Relaxed structures: Zr2N2S

In Zr2N2S, one S atom in 8 was replaced by F, P or Sb. All runs used one cell of 40 atoms, in which the atoms and the lattice relaxed.

F substituting for S in Zr2N2S (P63/mmc), 1 in 8, relaxed in r2SCAN:
{"group": "P-6m2", "cell": {"a": 7.234, "c": 12.823}, "sites": [["F", "1a", 0, 0, 0], ["N", "2h", "1/3", "2/3", 0.3152], ["N", "2i", "2/3", "1/3", 0.1831], ["N", "6n", 0.1643, 0.3285, 0.1785], ["N", "6n", 0.333, 0.1665, 0.3178], ["S", "1b", 0, 0, 0.5], ["S", "3j", 0.5007, 0.0013, 0], ["S", "3k", 0.0014, 0.5007, 0.5], ["Zr", "2h", "1/3", "2/3", 0.1467], ["Zr", "2i", "2/3", "1/3", 0.3529], ["Zr", "6n", 0.1667, 0.3335, 0.3509], ["Zr", "6n", 0.3364, 0.1682, 0.1499]]}

F substituting for S in Zr2N2S (P63/mmc), 1 in 8, relaxed in LDA:
{"group": "P-6m2", "cell": {"a": 7.144, "c": 12.565}, "sites": [["F", "1a", 0, 0, 0], ["N", "2h", "1/3", "2/3", 0.3161], ["N", "2i", "2/3", "1/3", 0.182], ["N", "6n", 0.1645, 0.329, 0.1778], ["N", "6n", 0.3332, 0.1666, 0.3182], ["S", "1b", 0, 0, 0.5], ["S", "3j", 0.5006, 0.0012, 0], ["S", "3k", 0.0012, 0.5006, 0.5], ["Zr", "2h", "1/3", "2/3", 0.1459], ["Zr", "2i", "2/3", "1/3", 0.3534], ["Zr", "6n", 0.1667, 0.3335, 0.3516], ["Zr", "6n", 0.3361, 0.1681, 0.1486]]}

P substituting for S in Zr2N2S (P63/mmc), 1 in 8, relaxed in r2SCAN:
{"group": "P-6m2", "cell": {"a": 7.229, "c": 12.914}, "sites": [["N", "2h", "1/3", "2/3", 0.3187], ["N", "2i", "2/3", "1/3", 0.1827], ["N", "6n", 0.1676, 0.3351, 0.1833], ["N", "6n", 0.3327, 0.1664, 0.3181], ["P", "1a", 0, 0, 0], ["S", "1b", 0, 0, 0.5], ["S", "3j", 0.0007, 0.5004, 0], ["S", "3k", 0.5002, 0.0003, 0.5], ["Zr", "2h", "1/3", "2/3", 0.1487], ["Zr", "2i", "2/3", "1/3", 0.3519], ["Zr", "6n", 0.1666, 0.3332, 0.3526], ["Zr", "6n", 0.3321, 0.166, 0.1475]]}

P substituting for S in Zr2N2S (P63/mmc), 1 in 8, relaxed in LDA:
{"group": "P-6m2", "cell": {"a": 7.138, "c": 12.663}, "sites": [["N", "2h", "1/3", "2/3", 0.3192], ["N", "2i", "2/3", "1/3", 0.1821], ["N", "6n", 0.1675, 0.335, 0.1827], ["N", "6n", 0.3328, 0.1664, 0.3188], ["P", "1a", 0, 0, 0], ["S", "1b", 0, 0, 0.5], ["S", "3j", 0.0005, 0.5002, 0], ["S", "3k", 0.5001, 0.0002, 0.5], ["Zr", "2h", "1/3", "2/3", 0.1478], ["Zr", "2i", "2/3", "1/3", 0.3528], ["Zr", "6n", 0.1666, 0.3332, 0.3534], ["Zr", "6n", 0.3323, 0.1661, 0.1466]]}

Sb substituting for S in Zr2N2S (P63/mmc), 1 in 8, spin-polarized, relaxed in r2SCAN:
{"group": "P-6m2", "cell": {"a": 7.247, "c": 13.099}, "sites": [["N", "2h", "1/3", "2/3", 0.3206], ["N", "2i", "2/3", "1/3", 0.1886], ["N", "6n", 0.168, 0.3361, 0.1876], ["N", "6n", 0.3336, 0.1668, 0.3214], ["S", "1b", 0, 0, 0.5], ["S", "3j", 0.5004, 0.0007, 0], ["S", "3k", 0.0006, 0.5003, 0.5], ["Sb", "1a", 0, 0, 0], ["Zr", "2h", "1/3", "2/3", 0.1516], ["Zr", "2i", "2/3", "1/3", 0.356], ["Zr", "6n", 0.1671, 0.3341, 0.3544], ["Zr", "6n", 0.3367, 0.1683, 0.155]]}

Sb substituting for S in Zr2N2S (P63/mmc), 1 in 8, spin-polarized, relaxed in LDA:
{"group": "P-6m2", "cell": {"a": 7.156, "c": 12.84}, "sites": [["N", "2h", "1/3", "2/3", 0.3207], ["N", "2i", "2/3", "1/3", 0.1885], ["N", "6n", 0.1678, 0.3356, 0.1867], ["N", "6n", 0.3336, 0.1668, 0.3221], ["S", "1b", 0, 0, 0.5], ["S", "3j", 0.5008, 0.0016, 0], ["S", "3k", 0.0013, 0.5006, 0.5], ["Sb", "1a", 0, 0, 0], ["Zr", "2h", "1/3", "2/3", 0.1507], ["Zr", "2i", "2/3", "1/3", 0.3571], ["Zr", "6n", 0.167, 0.3341, 0.355], ["Zr", "6n", 0.3371, 0.1686, 0.1541]]}
